Relaxed structures: MgHf12In3

One point defect at a time was put into MgHf12In3: In-on-Hf antisite (site 2 of 5); In-on-Hf antisite (site 4 of 5). The perfect cell has 32 atoms. Its lattice was held, and the atoms relaxed.

A neutral In-on-Hf antisite (site 2 of 5) in MgHf12In3 (P4/mmm), 32-atom cell, relaxed in r2SCAN:
{"group": "I4/mmm", "cell": {"a": 6.246, "c": 35.32}, "sites": [["Hf", "2a", 0, 0, 0], ["Hf", "4e", 0, 0, 0.1233], ["Hf", "4e", 0, 0, 0.2508], ["Hf", "4e", 0, 0, 0.3749], ["Hf", "16m", 0.2495, 0.2495, 0.1875], ["Hf", "16m", 0.2499, 0.2499, 0.4381], ["In", "2b", 0, 0, 0.5], ["In", "4c", 0, 0.5, 0], ["In", "8g", 0, 0.5, 0.1247], ["Mg", "4d", 0, 0.5, 0.25]]}

A neutral In-on-Hf antisite (site 2 of 5) in MgHf12In3 (P4/mmm), 32-atom cell, relaxed in PBEsol:
{"group": "I4/mmm", "cell": {"a": 6.181, "c": 34.956}, "sites": [["Hf", "2a", 0, 0, 0], ["Hf", "4e", 0, 0, 0.1236], ["Hf", "4e", 0, 0, 0.2506], ["Hf", "4e", 0, 0, 0.375], ["Hf", "16m", 0.2497, 0.2497, 0.1875], ["Hf", "16m", 0.2499, 0.2499, 0.0621], ["In", "2b", 0, 0, 0.5], ["In", "4c", 0, 0.5, 0], ["In", "8g", 0, 0.5, 0.1248], ["Mg", "4d", 0, 0.5, 0.25]]}

A neutral In-on-Hf antisite (site 4 of 5) in MgHf12In3 (P4/mmm), 32-atom cell, relaxed in r2SCAN:
32
Lattice="-4.4163 4.4163 0 -4.4163 -4.4163 0 4.4163 0 17.6601" pbc="T T T"
In -4.416 -2.208 2.086
Hf -6.624 0 2.22
Hf -2.208 0 2.22
Hf -4.416 2.208 2.227
Hf -2.19 -2.208 4.42
In -4.416 -0.009 4.428
In 0 0.009 4.428
Hf -2.226 2.208 4.42
Hf -6.624 0 6.625
Hf -2.208 0 6.625
Hf -4.416 2.208 6.638
Hf -4.416 -2.208 6.664
Hf -2.213 -2.208 8.844
In -4.416 0.004 8.831
In 0 -0.004 8.831
Hf -2.203 2.208 8.844
Hf 0 -2.208 11.043
Hf -2.208 0 11.04
Hf 2.208 0 11.04
Hf 0 2.208 11.037
Hf -2.197 -2.208 13.225
Hf -2.219 2.208 13.225
In -4.416 -0.007 13.254
In 0 0.007 13.254
Hf 0 -2.208 15.415
Hf -2.208 0 15.465
Hf 2.208 0 15.465
Hf 0 2.208 15.453
Mg 0 -4.407 17.651
Mg 0 -0.009 17.651
Hf -2.143 2.208 17.658
Hf 2.143 2.208 17.658

A neutral In-on-Hf antisite (site 4 of 5) in MgHf12In3 (P4/mmm), 32-atom cell, relaxed in PBEsol:
32
Lattice="-4.3706 4.3706 0 -4.3706 -4.3706 0 4.3706 0 17.4778" pbc="T T T"
In -4.371 -2.185 2.067
Hf -6.556 0 2.196
Hf -2.185 0 2.196
Hf -4.371 2.185 2.202
Hf -2.167 -2.185 4.374
In -4.371 -0.012 4.38
In 0 0.012 4.38
Hf -2.203 2.185 4.374
Hf -4.371 -2.185 6.593
Hf -6.556 0 6.559
Hf -2.185 0 6.559
Hf -4.371 2.185 6.573
In -4.371 0.004 8.742
In 0 -0.004 8.742
Hf -2.189 -2.185 8.751
Hf -2.182 2.185 8.751
Hf 0 -2.185 10.929
Hf -2.185 0 10.926
Hf 2.185 0 10.926
Hf 0 2.185 10.924
Hf -2.175 -2.185 13.091
In -4.371 -0.008 13.116
In 0 0.008 13.116
Hf -2.195 2.185 13.091
Hf 0 -2.185 15.256
Hf -2.185 0 15.303
Hf 2.185 0 15.303
Hf 0 2.185 15.291
Mg 0 -4.357 17.468
Mg 0 -0.014 17.468
Hf -2.121 2.185 17.476
Hf 2.121 2.185 17.476
